Relaxed structures: Nb4GaC2

One point defect at a time was put into Nb4GaC2: Ga-on-C antisite; Nb vacancy (site 2 of 2). The perfect cell has 28 atoms. Its lattice was held, and the atoms relaxed.

Nb4GaC2 (R-3m), relaxed in r2SCAN+SOC:
{"group": "R-3m", "cell": {"a": 3.139, "c": 35.356}, "sites": [["C", "6c", 0, 0, 0.4301], ["Ga", "3a", 0, 0, 0], ["Nb", "6c", 0, 0, 0.1311], ["Nb", "6c", 0, 0, 0.2714]]}

A neutral Ga-on-C antisite in Nb4GaC2 (R-3m), 28-atom cell, relaxed in r2SCAN:
{"group": "R3m", "cell": {"a": 6.278, "c": 35.356}, "sites": [["C", "3a", 0, 0, 0.07], ["C", "9b", 0.1673, 0.3347, 0.2633], ["C", "9b", 0.1686, 0.3372, 0.4042], ["Ga", "3a", 0, 0, 0.4957], ["Ga", "3a", 0, 0, 0.929], ["Ga", "9b", 0.1774, 0.3547, 0.8331], ["Nb", "3a", 0, 0, 0.2303], ["Nb", "3a", 0, 0, 0.3704], ["Nb", "3a", 0, 0, 0.6301], ["Nb", "3a", 0, 0, 0.7735], ["Nb", "9b", 0.0018, 0.5009, 0.7712], ["Nb", "9b", 0.0023, 0.5011, 0.3697], ["Nb", "9b", 0.0262, 0.5131, 0.224], ["Nb", "9b", 0.1781, 0.3561, 0.9682]]}

A neutral Ga-on-C antisite in Nb4GaC2 (R-3m), 28-atom cell, relaxed in PBEsol:
{"group": "R3m", "cell": {"a": 6.238, "c": 35.094}, "sites": [["C", "3a", 0, 0, 0.9301], ["C", "9b", 0.0014, 0.5007, 0.0701], ["C", "9b", 0.0035, 0.5017, 0.9292], ["Ga", "3a", 0, 0, 0.0707], ["Ga", "3a", 0, 0, 0.5042], ["Ga", "9b", 0.0164, 0.5082, 0.5003], ["Nb", "3a", 0, 0, 0.2269], ["Nb", "3a", 0, 0, 0.37], ["Nb", "3a", 0, 0, 0.6295], ["Nb", "3a", 0, 0, 0.77], ["Nb", "9b", 0.0246, 0.5123, 0.365], ["Nb", "9b", 0.1677, 0.3355, 0.5621], ["Nb", "9b", 0.1678, 0.3355, 0.9637], ["Nb", "9b", 0.1799, 0.3598, 0.1092]]}

A neutral Ga-on-C antisite in Nb4GaC2 (R-3m), 28-atom cell, relaxed in r2SCAN+SOC:
{"group": "R3m", "cell": {"a": 6.278, "c": 35.356}, "sites": [["C", "3a", 0, 0, 0.07], ["C", "9b", 0.1673, 0.3347, 0.2633], ["C", "9b", 0.1686, 0.3371, 0.4042], ["Ga", "3a", 0, 0, 0.4957], ["Ga", "3a", 0, 0, 0.929], ["Ga", "9b", 0.1774, 0.3548, 0.8331], ["Nb", "3a", 0, 0, 0.2303], ["Nb", "3a", 0, 0, 0.3704], ["Nb", "3a", 0, 0, 0.6301], ["Nb", "3a", 0, 0, 0.7735], ["Nb", "9b", 0.0018, 0.5009, 0.7712], ["Nb", "9b", 0.0023, 0.5012, 0.3696], ["Nb", "9b", 0.0263, 0.5131, 0.224], ["Nb", "9b", 0.1781, 0.3561, 0.9682]]}

A neutral Nb vacancy (site 2 of 2) in Nb4GaC2 (R-3m), 28-atom cell, relaxed in r2SCAN:
{"group": "R3m", "cell": {"a": 6.278, "c": 35.356}, "sites": [["C", "3a", 0, 0, 0.0712], ["C", "3a", 0, 0, 0.93], ["C", "9b", 0.0095, 0.5048, 0.0699], ["C", "9b", 0.1671, 0.3342, 0.2636], ["Ga", "3a", 0, 0, 0.4997], ["Ga", "9b", 0.006, 0.503, 0.4989], ["Nb", "3a", 0, 0, 0.2301], ["Nb", "3a", 0, 0, 0.3664], ["Nb", "3a", 0, 0, 0.6311], ["Nb", "9b", 0.0012, 0.5006, 0.6317], ["Nb", "9b", 0.0063, 0.5032, 0.3706], ["Nb", "9b", 0.1668, 0.3336, 0.5615], ["Nb", "9b", 0.1696, 0.3392, 0.1038]]}

A neutral Nb vacancy (site 2 of 2) in Nb4GaC2 (R-3m), 28-atom cell, relaxed in PBEsol:
{"group": "R3m", "cell": {"a": 6.238, "c": 35.094}, "sites": [["C", "3a", 0, 0, 0.429], ["C", "3a", 0, 0, 0.5699], ["C", "9b", 0.0007, 0.5003, 0.5697], ["C", "9b", 0.1707, 0.3414, 0.7633], ["Ga", "3a", 0, 0, 0.0002], ["Ga", "9b", 0.1712, 0.3424, 0.3346], ["Nb", "3a", 0, 0, 0.1333], ["Nb", "3a", 0, 0, 0.2701], ["Nb", "3a", 0, 0, 0.8689], ["Nb", "9b", 0.0005, 0.5002, 0.2717], ["Nb", "9b", 0.0053, 0.5026, 0.7294], ["Nb", "9b", 0.1672, 0.3343, 0.2018], ["Nb", "9b", 0.1697, 0.3395, 0.4629]]}

A neutral Nb vacancy (site 2 of 2) in Nb4GaC2 (R-3m), 28-atom cell, relaxed in r2SCAN+SOC:
{"group": "R3m", "cell": {"a": 6.278, "c": 35.356}, "sites": [["C", "3a", 0, 0, 0.4299], ["C", "3a", 0, 0, 0.5712], ["C", "9b", 0.0095, 0.5047, 0.5699], ["C", "9b", 0.1671, 0.3342, 0.7636], ["Ga", "3a", 0, 0, 0.9997], ["Ga", "9b", 0.0056, 0.5028, 0.999], ["Nb", "3a", 0, 0, 0.1311], ["Nb", "3a", 0, 0, 0.7302], ["Nb", "3a", 0, 0, 0.8664], ["Nb", "9b", 0.0012, 0.5006, 0.1317], ["Nb", "9b", 0.0063, 0.5031, 0.8706], ["Nb", "9b", 0.1668, 0.3335, 0.0615], ["Nb", "9b", 0.1696, 0.3393, 0.6038]]}
